Crystal record: RuRh3 (Imm2)

This crystal was derived from Ru (P63/mmc) by replacing 75% of the Ru by Rh in an ordered pattern.

PBE: plane-wave DFT (VASP), gave the structure

Computing times, on virtual CPUs of a shared server
Method | k-points | One run
PBE (VASP) | 15×15×15 | 3.7 min on 2 CPUs
LAK (VASP) | 15×15×15 | 5.4 min on 4 CPUs
One run is the wall time to compute the 4-atom cell from scratch, at fixed geometry with those k-points, plus any analysis of its bands, orbitals and charges, which differs between methods.

The density of states is a broadened average over interpolated bands, and can be 20% or more from the value at the Fermi level itself. The plasma energy is the unscreened one, from the bands' slopes on the Fermi surface, which was sampled on a fine grid of its own, and not on the k-mesh. It is not the plasmon's energy, which is shifted by transitions between bands. Among metals that have been measured, Drude fits to optical data mostly come within 10% of such values for simple and noble metals. They are up to about 40% lower for transition metals and their compounds, and lower still for strongly correlated ones. The mean over directions is a root mean square. The product ρλ of resistivity and mean free path follows from the Fermi surface alone, which was sampled on a fine grid of its own, and not on the k-mesh. It assumes one mean free path λ for all electrons, and gives neither ρ nor λ by itself. The smaller it is, the less resistivity a thin film's or wire's surfaces add. As a guide to real films it is rough: among metals that have been measured, fits to resistivity against thickness match it for some, and are larger for most, at times tenfold. The mean over directions is a harmonic one.

Orthorhombic, Imm2 (No. 44), with a = 2.721 Å, b = 8.722 Å, c = 4.716 Å
Ru 2b (1/2, 0, 0.166)
Rh 2a (0, 0, 0.669), 4d (0, 0.248, 0.332)

Property | PBE
Formation energy (eV/atom) | 0.037
Volume per atom (Å³) | 13.99
Drude plasma energy (mean over directions), in eV | 6.75
Resistivity times mean free path, ρλ (mean over directions), in 10⁻¹⁶ Ω m² | 4.75
Density of states within 0.4 eV of E_F (states/eV per atom) | 1.43

It has no band gap in PBE, and the states at the Fermi level are mainly Rh d and Ru d.

In PBE it is unstable against its elements.